Hexagonal Ta6PtAl2 from first principles

Ta6PtAl2 was built from Hf6PtAl2 (P-62m) by replacing Hf by Ta.

Method
VASP relaxed the cell in r2SCAN, with PBE PAW potentials (Al, Ta_pv, Pt), a 450 eV cutoff, Gaussian smearing of 0.1 eV. A copy was also relaxed with PBEsol (VASP) and the machine-learned potential MACE-MPA-0.

Computing times, on virtual CPUs of a shared Intel Xeon server
Method | k-points | One run
r2SCAN (VASP) | 5×5×9 | not given
r2SCAN (GPAW) | 5×5×9 | 5.9 min on 8 CPUs
PBEsol (VASP) | 5×5×9 | not given
LAK (VASP) | 5×5×9 | not given
TASK (VASP) | 5×5×9 | not given
MACE-MPA-0 | n/a | under 1 s on 1 CPU
One run is the wall time to compute the 9-atom cell from scratch, at fixed geometry with those k-points, plus any analysis of its bands, orbitals and charges, which differs between methods.

A machine-learned potential finds that this structure, once disturbed, distorts and gains at least 41 meV per atom. The density of states is a broadened average over interpolated bands, and can be 20% or more from the value at the Fermi level itself.

Structure
data_Ta6PtAl2
_symmetry_space_group_name_H-M 'P-62m'
_symmetry_Int_Tables_number 189
_cell_length_a 7.289
_cell_length_b 7.289
_cell_length_c 3.426
_cell_angle_alpha 90
_cell_angle_beta 90
_cell_angle_gamma 120
loop_
_atom_site_label
_atom_site_fract_x
_atom_site_fract_y
_atom_site_fract_z
Al1 0.3333 0.6667 0.5
Ta1 0 0.591 0
Ta2 0 0.2677 0.5
Pt1 0 0 0

Stability
At 0 K, MACE-MPA-0 finds it unstable, with imaginary vibration in a supercell of 36 atoms (down to 78i cm⁻¹).

Properties
Formation energy (eV/atom): r2SCAN gives −0.248, PBEsol gives −0.181, MACE-MPA-0 gives −0.188
Volume per atom (Å³): r2SCAN gives 17.52, PBEsol gives 17.22, MACE-MPA-0 gives 17.42
Bulk modulus (GPa): MACE-MPA-0 gives 213
Density of states at E_F (states/eV per atom): r2SCAN gives 0.45, PBEsol gives 0.51

It has no band gap in r2SCAN, and the states at the Fermi level are mainly Ta d.